Computed properties of Ba4PI5 (Immm)

This crystal was built from Ba4AsBr5 (Immm) by replacing Br by I, then replacing As by P.

Method
We optimised the atoms and lattice with plane-wave r2SCAN in VASP, keeping the symmetry. We then ran the hybrid HSE06 (VASP) on the result. For comparison we relaxed it with PBEsol (VASP) and the machine-learned potential PET-OMAD-S.

Computing times, on virtual CPUs of a shared Intel Xeon server
Method | k-points | One run
r2SCAN (VASP) | 5×5×5 | 4.6 min on 6 CPUs
PBEsol (VASP) | 5×5×5 | 4.4 min on 4 CPUs
HSE06 (VASP) | 3×3×3 | 4.7 min on 16 CPUs
PET-OMAD-S | n/a | under 1 s on 1 CPU
One run is the wall time to compute the 10-atom cell from scratch, at fixed geometry with those k-points, plus any analysis of its bands, orbitals and charges, which differs between methods.

A machine-learned potential finds that this structure, once disturbed, distorts and gains at least 13 meV per atom. Spin-orbit coupling is left out of the properties listed below, though the crystal holds I. The formation energy's elemental references include the I2 molecule and orthorhombic P.

Structure
The crystal is orthorhombic (Immm). Its primitive cell in extended XYZ format, in Å:
10
Lattice="-5 0 0 0 9.2913 0 2.5 -4.6457 -10.0626" pbc="T T T"
P -2.5 4.646 0
I -2.5 0 0
I -2.5 -2.435 -6.646
I 0 7.081 -3.416
I -2.5 2.435 -6.646
I 0 2.211 -3.416
Ba 0 2.52 0
Ba 0 6.772 0
Ba -2.5 4.646 -3.329
Ba 0 0 -6.734

Properties
Method | Band gap (eV) | Formation energy (eV/atom) | Volume per atom (Å³)
r2SCAN | 1.82 | −2.011 | 46.75
HSE06 | 2.28 | n/a | n/a
PBEsol | 1.40 | −1.785 | 44.01
PET-OMAD-S | n/a | −1.727 | 44.33

In r2SCAN the gap is nearly direct; the valence edge is mainly P p; the conduction edge is mainly Ba d.

Stability
At 0 K, PET-OMAD-S finds almost no stiffness against one strain.